Relaxed structures: NiCo2SiGe

Shear strain was applied to NiCo2SiGe between [11-20] and [0001]. The strain is the decrease of the right angle between them, in hundredths of a radian. Only the atoms relaxed in the strained cells.

NiCo2SiGe (P3m1), relaxed in PBEsol (VASP):
{"group": "P3m1", "cell": {"a": 3.778, "c": 4.834}, "sites": [["Co", "1b", "1/3", "2/3", 0.7441], ["Co", "1c", "2/3", "1/3", 0.49], ["Ge", "1c", "2/3", "1/3", 0.9947], ["Ni", "1b", "1/3", "2/3", 0.2447], ["Si", "1a", 0, 0, 0.5264]]}

NiCo2SiGe (P3m1), +2.25% shear strain between [11-20] and [0001], relaxed in PBEsol (VASP):
5
Lattice="1.889 0.0213 3.2719 1.889 0.0213 -3.2719 0.0543 4.8339 0" pbc="T T T"
Co 1.917 2.39 -1.09
Ge 1.943 4.83 -1.092
Ni 0.024 1.183 0
Co 3.806 3.639 0
Si 1.917 2.566 1.091

NiCo2SiGe (P3m1), +4.5% shear strain between [11-20] and [0001], relaxed in PBEsol (VASP):
5
Lattice="1.889 0.0426 3.2719 1.889 0.0426 -3.2719 0.1086 4.8339 0" pbc="T T T"
Co 1.945 2.411 -1.09
Ge 1.997 4.851 -1.097
Ni 0.048 1.183 0.001
Co 3.835 3.681 0.002
Si 1.946 2.588 1.092

NiCo2SiGe (P3m1), +6.75% shear strain between [11-20] and [0001], relaxed in PBEsol (VASP):
5
Lattice="1.889 0.0638 3.2719 1.889 0.0638 -3.2719 0.1629 4.8339 0" pbc="T T T"
Co 1.973 2.433 -1.088
Ge 2.051 4.873 -1.104
Ni 0.073 1.184 0.003
Co 3.863 3.722 0.004
Si 1.974 2.609 1.094
